Relaxed structures: GaAl5N6

In GaAl5N6, one Al atom in 15 (site 1 of 2) was replaced by Mg or Pb. All runs used one cell of 36 atoms, in which the atoms and the lattice relaxed.

Mg substituting for Al (site 1 of 2) in GaAl5N6 (P31m), 1 in 15, spin-polarized, relaxed in PBE (VASP):
{"group": "R3", "cell": {"a": 9.457, "c": 15.285}, "sites": [["Al", "3a", 0, 0, 0.4994], ["Al", "3a", 0, 0, 0.8337], ["Al", "9b", 0.0014, 0.3337, 0.5006], ["Al", "9b", 0.1092, 0.2208, 0.3343], ["Al", "9b", 0.1094, 0.2212, 0.6663], ["Al", "9b", 0.1096, 0.5538, 0.6656], ["Ga", "9b", 0.0001, 0.6669, 0.8339], ["Mg", "3a", 0, 0, 0.1672], ["N", "3a", 0, 0, 0.3011], ["N", "3a", 0, 0, 0.6258], ["N", "3a", 0, 0, 0.9599], ["N", "9b", 0.0009, 0.3338, 0.2923], ["N", "9b", 0.0011, 0.6672, 0.2968], ["N", "9b", 0.0979, 0.5444, 0.7888], ["N", "9b", 0.1049, 0.2189, 0.7923], ["N", "9b", 0.1061, 0.2205, 0.46]]}

Pb substituting for Al (site 1 of 2) in GaAl5N6 (P31m), 1 in 15, spin-polarized, relaxed in PBE (VASP):
{"group": "R3", "cell": {"a": 9.532, "c": 15.45}, "sites": [["Al", "3a", 0, 0, 0.4984], ["Al", "3a", 0, 0, 0.8325], ["Al", "9b", 0.0007, 0.3378, 0.167], ["Al", "9b", 0.1061, 0.5522, 0.662], ["Al", "9b", 0.1074, 0.5526, 0.006], ["Al", "9b", 0.1091, 0.221, 0.6656], ["Ga", "9b", 0.0003, 0.6638, 0.1672], ["N", "3a", 0, 0, 0.3185], ["N", "3a", 0, 0, 0.6256], ["N", "3a", 0, 0, 0.9591], ["N", "9b", 0.0001, 0.3361, 0.9579], ["N", "9b", 0.0027, 0.6688, 0.2958], ["N", "9b", 0.0808, 0.5357, 0.7833], ["N", "9b", 0.1048, 0.2197, 0.7919], ["N", "9b", 0.1077, 0.2224, 0.4624], ["Pb", "3a", 0, 0, 0.1692]]}
